Crystal record: CsRbLi2Se2 (P4mm)

The starting structure is a calculated one from the Open Quantum Materials Database.

How was it computed?
Structure relaxed by r2SCAN in our DFT code. Relaxed separately: the hybrid HSE06 (our DFT code), PBEsol (our DFT code) and the machine-learned potential PET-OMat-S.

Computing times, on virtual CPUs of a shared AMD EPYC server
Method | k-points | One run
r2SCAN (our DFT code) | 6×6×4 | 46 s on 1 CPU
PBEsol (our DFT code) | 6×6×4 | 22 s on 1 CPU
r2SCAN+D3(BJ)-ATM (our DFT code) | 6×6×4 | 25 s on 1 CPU
PBE0 (VASP) | 4×4×2 | not given
HSE06 (our DFT code) | 4×4×2 | 51 s on 1 CPU
PET-OMat-S | n/a | under 1 s on 1 CPU
One run is the wall time to compute the 6-atom cell from scratch, at fixed geometry with those k-points, plus any analysis of its bands, orbitals and charges, which differs between methods. Semilocal runs correct the energies, forces and stresses of PBE0 (VASP) and HSE06 (our DFT code) for a coarse k-mesh, and a single run's time leaves them out.

The HSE06 k-mesh is coarse, which can put its gap about 0.05 eV off.

What does the calculation predict?
Property | Method and value
Band gap (eV) | r2SCAN gives 2.90, HSE06 gives 3.20, PBEsol gives 2.35
Formation energy (eV/atom) | r2SCAN gives −1.381, HSE06 gives −1.295, PBEsol gives −1.203, PET-OMat-S gives −1.189
Volume per atom (Å³) | r2SCAN gives 28.05, HSE06 gives 28.13, PBEsol gives 27.01, PET-OMat-S gives 28.82
Mean static permittivity | r2SCAN gives 8.4, PBEsol gives 8.9
Bulk modulus (GPa) | HSE06 gives 19, PBEsol gives 21, PET-OMat-S gives 18
Harmonic-mean electron mass (m_e) | r2SCAN gives 0.294, HSE06 gives 0.281, PBEsol gives 0.259
Harmonic-mean hole mass (m_e) | r2SCAN gives 0.98, HSE06 gives 0.90, PBEsol gives 0.87
Long-wavelength refractive index | r2SCAN gives 1.97, PBEsol gives 2.10

In r2SCAN the gap is indirect; the valence edge is mainly Se p; the conduction edge is mainly Rb s and Se s. The cohesive energies that follow leave out zero-point motion and spin-orbit coupling. Auxiliary-field quantum Monte Carlo (AFQMC, in our DFT code with VASP) gives a cohesive energy of 3.08 ± 0.05 eV/atom at the r2SCAN geometry, while PBEsol gives 3.03, r2SCAN gives 2.99, Hartree-Fock gives 2.01 and the RPA on Hartree-Fock's orbitals gives 2.83.

What is known of its stability?
At 0 K, r2SCAN finds no imaginary vibration at the zone centre.

Where are the atoms?
The crystal is tetragonal (P4mm). Its primitive cell in extended XYZ format, in Å:
6
Lattice="4.6425 0 0 0 4.6425 0 0 0 7.8088" pbc="T T T"
Li 2.321 0 5.074
Li 0 2.321 5.074
Se 0 0 3.711
Se 2.321 2.321 6.389
Rb 2.321 2.321 2.525
Cs 0 0 7.808